Relaxed structures: Sc3Co2Ge3

Biaxial strain was applied to Sc3Co2Ge3 in the (001) plane. Positive strain is tensile. The atoms and the rest of the lattice relaxed, so that the only stress is the imposed one.

Sc3Co2Ge3 (Cmcm), relaxed in r2SCAN (VASP):
{"group": "Cmcm", "cell": {"a": 4.009, "b": 9.853, "c": 13.22}, "sites": [["Co", "8f", 0, 0.2913, 0.5979], ["Ge", "4c", 0, 0.1548, 0.75], ["Ge", "8f", 0, 0.1241, 0.0395], ["Sc", "4c", 0, 0.146, 0.25], ["Sc", "8f", 0, 0.4198, 0.1104]]}

Sc3Co2Ge3 (Cmcm), relaxed in PBEsol (Quantum ESPRESSO):
{"group": "Cmcm", "cell": {"a": 3.989, "b": 9.76, "c": 13.094}, "sites": [["Co", "8f", 0, 0.2909, 0.0982], ["Ge", "4c", 0, 0.1529, 0.25], ["Ge", "8f", 0, 0.1237, 0.5394], ["Sc", "4c", 0, 0.1474, 0.75], ["Sc", "8f", 0, 0.4212, 0.6107]]}

Sc3Co2Ge3 (Cmcm), -2% biaxial strain in the (001) plane, relaxed in r2SCAN (VASP):
{"group": "Cmcm", "cell": {"a": 3.929, "b": 9.653, "c": 13.454}, "sites": [["Co", "8f", 0, 0.2903, 0.6015], ["Ge", "4c", 0, 0.1523, 0.75], ["Ge", "8f", 0, 0.1256, 0.039], ["Sc", "4c", 0, 0.1451, 0.25], ["Sc", "8f", 0, 0.42, 0.1102]]}

Sc3Co2Ge3 (Cmcm), -2% biaxial strain in the (001) plane, relaxed in PBEsol (Quantum ESPRESSO):
{"group": "Cmcm", "cell": {"a": 3.91, "b": 9.565, "c": 13.336}, "sites": [["Co", "8f", 0, 0.2897, 0.6021], ["Ge", "4c", 0, 0.15, 0.75], ["Ge", "8f", 0, 0.1256, 0.0387], ["Sc", "4c", 0, 0.1467, 0.25], ["Sc", "8f", 0, 0.4213, 0.1104]]}

Sc3Co2Ge3 (Cmcm), -1% biaxial strain in the (001) plane, relaxed in r2SCAN (VASP):
{"group": "Cmcm", "cell": {"a": 3.969, "b": 9.752, "c": 13.333}, "sites": [["Co", "8f", 0, 0.2908, 0.5997], ["Ge", "4c", 0, 0.1536, 0.75], ["Ge", "8f", 0, 0.1248, 0.0393], ["Sc", "4c", 0, 0.1454, 0.25], ["Sc", "8f", 0, 0.4198, 0.1102]]}

Sc3Co2Ge3 (Cmcm), -1% biaxial strain in the (001) plane, relaxed in PBEsol (Quantum ESPRESSO):
{"group": "Cmcm", "cell": {"a": 3.95, "b": 9.663, "c": 13.209}, "sites": [["Co", "8f", 0, 0.2903, 0.1001], ["Ge", "4c", 0, 0.1515, 0.25], ["Ge", "8f", 0, 0.1246, 0.5391], ["Sc", "4c", 0, 0.147, 0.75], ["Sc", "8f", 0, 0.4212, 0.6105]]}

Sc3Co2Ge3 (Cmcm), +1% biaxial strain in the (001) plane, relaxed in r2SCAN (VASP):
{"group": "Cmcm", "cell": {"a": 4.05, "b": 9.949, "c": 13.118}, "sites": [["Co", "8f", 0, 0.2918, 0.5963], ["Ge", "4c", 0, 0.156, 0.75], ["Ge", "8f", 0, 0.1236, 0.0395], ["Sc", "4c", 0, 0.1466, 0.25], ["Sc", "8f", 0, 0.42, 0.1106]]}

Sc3Co2Ge3 (Cmcm), +1% biaxial strain in the (001) plane, relaxed in PBEsol (Quantum ESPRESSO):
{"group": "Cmcm", "cell": {"a": 4.029, "b": 9.858, "c": 12.987}, "sites": [["Co", "8f", 0, 0.2914, 0.0963], ["Ge", "4c", 0, 0.1544, 0.25], ["Ge", "8f", 0, 0.123, 0.5395], ["Sc", "4c", 0, 0.1479, 0.75], ["Sc", "8f", 0, 0.4213, 0.6109]]}

Sc3Co2Ge3 (Cmcm), +2% biaxial strain in the (001) plane, relaxed in r2SCAN (VASP):
{"group": "Cmcm", "cell": {"a": 4.09, "b": 10.047, "c": 13.019}, "sites": [["Co", "8f", 0, 0.2922, 0.0944], ["Ge", "4c", 0, 0.1574, 0.25], ["Ge", "8f", 0, 0.1229, 0.5395], ["Sc", "4c", 0, 0.1473, 0.75], ["Sc", "8f", 0, 0.4202, 0.6109]]}

Sc3Co2Ge3 (Cmcm), +2% biaxial strain in the (001) plane, relaxed in PBEsol (Quantum ESPRESSO):
{"group": "Cmcm", "cell": {"a": 4.069, "b": 9.955, "c": 12.883}, "sites": [["Co", "8f", 0, 0.2919, 0.0944], ["Ge", "4c", 0, 0.1558, 0.25], ["Ge", "8f", 0, 0.1223, 0.5395], ["Sc", "4c", 0, 0.1486, 0.75], ["Sc", "8f", 0, 0.4217, 0.6112]]}

Sc3Co2Ge3 (Cmcm), +2% biaxial strain in the (001) plane, other dimensions held, relaxed in r2SCAN (VASP):
{"group": "Cmcm", "cell": {"a": 4.09, "b": 10.047, "c": 13.222}, "sites": [["Co", "8f", 0, 0.2923, 0.0961], ["Ge", "4c", 0, 0.1575, 0.25], ["Ge", "8f", 0, 0.1245, 0.5397], ["Sc", "4c", 0, 0.1465, 0.75], ["Sc", "8f", 0, 0.4191, 0.6101]]}

Sc3Co2Ge3 (Cmcm), +2% biaxial strain in the (001) plane, other dimensions held, relaxed in PBEsol (Quantum ESPRESSO):
{"group": "Cmcm", "cell": {"a": 4.069, "b": 9.955, "c": 13.096}, "sites": [["Co", "8f", 0, 0.292, 0.0961], ["Ge", "4c", 0, 0.1561, 0.25], ["Ge", "8f", 0, 0.1239, 0.5396], ["Sc", "4c", 0, 0.1476, 0.75], ["Sc", "8f", 0, 0.4204, 0.6105]]}
